Cs2MgS2O6 (R-3m)

This crystal was derived from Cs2CdSe2O6 (R-3m) by replacing Se by S, then replacing Cd by Mg.

Method
Structure relaxed by PBEsol in the program Quantum ESPRESSO. Also run on that structure: the hybrid HSE06@PBE (GPAW). Relaxed separately: the machine-learned potential MACE-MPA-0+D3(BJ).

Computing times, on virtual CPUs of a shared server
Method | k-points | One run
PBEsol (Quantum ESPRESSO) | 5×5×5 | 2.8 min on 2 CPUs
SCAN (VASP) | 5×5×5 | not given
HSE06@PBE (GPAW) | 3×3×3 | not given
MACE-MPA-0+D3(BJ) | n/a | under 1 s on 1 CPU
One run is the wall time to compute the 11-atom cell from scratch, at fixed geometry with those k-points, plus any analysis of its bands, orbitals and charges, which differs between methods.

The HSE06@PBE k-mesh misses a band edge, which was reached by a step of 0.14 eV along the PBEsol bands. The formation energy's elemental references include the S8 molecule.

Structure
The crystal is trigonal, R-3m (No. 166, hexagonal axes), with a = 5.420 Å, c = 21.524 Å. Its sites are O 18h (0.1821, 0.3642, 0.0607); S 6c (0, 0, 0.3652); Mg 3a (0, 0, 0); Cs 6c (0, 0, 0.2100). Mg has 6 O at 2.15 Å.

Properties
Property | Method and value
Band gap (eV) | PBEsol gives 4.80, HSE06@PBE gives 6.30
Formation energy (eV/atom) | PBEsol gives −1.900, MACE-MPA-0+D3(BJ) gives −2.009
Volume per atom (Å³) | PBEsol gives 16.60, MACE-MPA-0+D3(BJ) gives 16.78
Bulk modulus (GPa) | MACE-MPA-0+D3(BJ) gives 45
Harmonic-mean electron mass (m_e) | PBEsol gives 1.168
Shear modulus (GPa) | MACE-MPA-0+D3(BJ) gives 23

In PBEsol the gap is nearly direct; the valence edge is mainly O p and S p; the conduction edge is mainly Cs d and S p. RevPBE in the program VASP has no result, as it relaxes the crystal to another structure.

Stability
At 0 K, PBEsol finds no imaginary vibration at the zone centre.